Relaxed structures: Li2CdSiTe4

A uniaxial stress strained Li2CdSiTe4 along [001]. Positive strain is tensile. The atoms and the rest of the lattice relaxed, so that the only stress is the imposed one.

Li2CdSiTe4 (I-42m), relaxed in PBEsol (Quantum ESPRESSO):
{"group": "I-42m", "cell": {"a": 6.17, "c": 12.464}, "sites": [["Cd", "2a", 0, 0, 0], ["Li", "4d", 0, 0.5, 0.25], ["Si", "2b", 0, 0, 0.5], ["Te", "8i", 0.2276, 0.2276, 0.6254]]}

Li2CdSiTe4 (I-42m), relaxed in PBEsol+D3 (SIESTA):
{"group": "I-42m", "cell": {"a": 6.149, "c": 12.325}, "sites": [["Cd", "2a", 0, 0, 0], ["Li", "4d", 0, 0.5, 0.25], ["Si", "2b", 0, 0, 0.5], ["Te", "8i", 0.2286, 0.2286, 0.6272]]}

Li2CdSiTe4 (I-42m), -0.75% uniaxial strain along [001], relaxed in HSE06 (VASP):
{"group": "I-42m", "cell": {"a": 6.226, "c": 12.531}, "sites": [["Cd", "2a", 0, 0, 0], ["Li", "4d", 0, 0.5, 0.25], ["Si", "2b", 0, 0, 0.5], ["Te", "8i", 0.2253, 0.2253, 0.6237]]}

Li2CdSiTe4 (I-42m), -0.75% uniaxial strain along [001], relaxed in PBEsol (Quantum ESPRESSO):
{"group": "I-42m", "cell": {"a": 6.185, "c": 12.369}, "sites": [["Cd", "2a", 0, 0, 0], ["Li", "4d", 0, 0.5, 0.25], ["Si", "2b", 0, 0, 0.5], ["Te", "8i", 0.2275, 0.2275, 0.6259]]}

Li2CdSiTe4 (I-42m), -0.75% uniaxial strain along [001], relaxed in r2SCAN (VASP):
{"group": "I-42m", "cell": {"a": 6.237, "c": 12.53}, "sites": [["Cd", "2a", 0, 0, 0], ["Li", "4d", 0, 0.5, 0.25], ["Si", "2b", 0, 0, 0.5], ["Te", "8i", 0.2258, 0.2258, 0.624]]}

Li2CdSiTe4 (I-42m), -0.75% uniaxial strain along [001], relaxed in PBEsol+D3 (SIESTA):
{"group": "I-42m", "cell": {"a": 6.163, "c": 12.24}, "sites": [["Cd", "2a", 0, 0, 0], ["Li", "4d", 0, 0.5, 0.25], ["Si", "2b", 0, 0, 0.5], ["Te", "8i", 0.2286, 0.2286, 0.6276]]}

Li2CdSiTe4 (I-42m), -1.5% uniaxial strain along [001], relaxed in HSE06 (VASP):
{"group": "I-42m", "cell": {"a": 6.24, "c": 12.436}, "sites": [["Cd", "2a", 0, 0, 0], ["Li", "4d", 0, 0.5, 0.25], ["Si", "2b", 0, 0, 0.5], ["Te", "8i", 0.2252, 0.2252, 0.6242]]}

Li2CdSiTe4 (I-42m), -1.5% uniaxial strain along [001], relaxed in PBEsol (Quantum ESPRESSO):
{"group": "I-42m", "cell": {"a": 6.2, "c": 12.275}, "sites": [["Cd", "2a", 0, 0, 0], ["Li", "4d", 0, 0.5, 0.25], ["Si", "2b", 0, 0, 0.5], ["Te", "8i", 0.2274, 0.2274, 0.6264]]}

Li2CdSiTe4 (I-42m), -1.5% uniaxial strain along [001], relaxed in r2SCAN (VASP):
{"group": "I-42m", "cell": {"a": 6.252, "c": 12.435}, "sites": [["Cd", "2a", 0, 0, 0], ["Li", "4d", 0, 0.5, 0.25], ["Si", "2b", 0, 0, 0.5], ["Te", "8i", 0.2258, 0.2258, 0.6244]]}

Li2CdSiTe4 (I-42m), -1.5% uniaxial strain along [001], relaxed in PBEsol+D3 (SIESTA):
{"group": "I-42m", "cell": {"a": 6.18, "c": 12.148}, "sites": [["Cd", "2a", 0, 0, 0], ["Li", "4d", 0, 0.5, 0.25], ["Si", "2b", 0, 0, 0.5], ["Te", "8i", 0.2285, 0.2285, 0.6281]]}

Li2CdSiTe4 (I-42m), -2.25% uniaxial strain along [001], relaxed in HSE06 (VASP):
{"group": "I-42m", "cell": {"a": 6.255, "c": 12.341}, "sites": [["Cd", "2a", 0, 0, 0], ["Li", "4d", 0, 0.5, 0.25], ["Si", "2b", 0, 0, 0.5], ["Te", "8i", 0.2252, 0.2252, 0.6247]]}

Li2CdSiTe4 (I-42m), -2.25% uniaxial strain along [001], relaxed in PBEsol (Quantum ESPRESSO):
{"group": "I-42m", "cell": {"a": 6.215, "c": 12.182}, "sites": [["Cd", "2a", 0, 0, 0], ["Li", "4d", 0, 0.5, 0.25], ["Si", "2b", 0, 0, 0.5], ["Te", "8i", 0.2274, 0.2274, 0.6269]]}

Li2CdSiTe4 (I-42m), -2.25% uniaxial strain along [001], relaxed in r2SCAN (VASP):
{"group": "I-42m", "cell": {"a": 6.268, "c": 12.34}, "sites": [["Cd", "2a", 0, 0, 0], ["Li", "4d", 0, 0.5, 0.25], ["Si", "2b", 0, 0, 0.5], ["Te", "8i", 0.2257, 0.2257, 0.6249]]}

Li2CdSiTe4 (I-42m), -2.25% uniaxial strain along [001], relaxed in PBEsol+D3 (SIESTA):
{"group": "I-42m", "cell": {"a": 6.196, "c": 12.055}, "sites": [["Cd", "2a", 0, 0, 0], ["Li", "4d", 0, 0.5, 0.25], ["Si", "2b", 0, 0, 0.5], ["Te", "8i", 0.2284, 0.2284, 0.6285]]}

Li2CdSiTe4 (I-42m), -2.25% uniaxial strain along [001], other dimensions held, relaxed in HSE06 (VASP):
{"group": "I-42m", "cell": {"a": 6.213, "c": 12.341}, "sites": [["Cd", "2a", 0, 0, 0], ["Li", "4d", 0, 0.5, 0.25], ["Si", "2b", 0, 0, 0.5], ["Te", "8i", 0.2255, 0.2255, 0.6251]]}

Li2CdSiTe4 (I-42m), -2.25% uniaxial strain along [001], other dimensions held, relaxed in PBEsol (Quantum ESPRESSO):
{"group": "I-42m", "cell": {"a": 6.17, "c": 12.182}, "sites": [["Cd", "2a", 0, 0, 0], ["Li", "4d", 0, 0.5, 0.25], ["Si", "2b", 0, 0, 0.5], ["Te", "8i", 0.2277, 0.2277, 0.6273]]}

Li2CdSiTe4 (I-42m), -2.25% uniaxial strain along [001], other dimensions held, relaxed in r2SCAN (VASP):
{"group": "I-42m", "cell": {"a": 6.223, "c": 12.34}, "sites": [["Cd", "2a", 0, 0, 0], ["Li", "4d", 0, 0.5, 0.25], ["Si", "2b", 0, 0, 0.5], ["Te", "8i", 0.226, 0.226, 0.6253]]}

Li2CdSiTe4 (I-42m), -2.25% uniaxial strain along [001], other dimensions held, relaxed in PBEsol+D3 (SIESTA):
{"group": "I-42m", "cell": {"a": 6.148, "c": 12.055}, "sites": [["Cd", "2a", 0, 0, 0], ["Li", "4d", 0, 0.5, 0.25], ["Si", "2b", 0, 0, 0.5], ["Te", "8i", 0.2288, 0.2288, 0.6289]]}
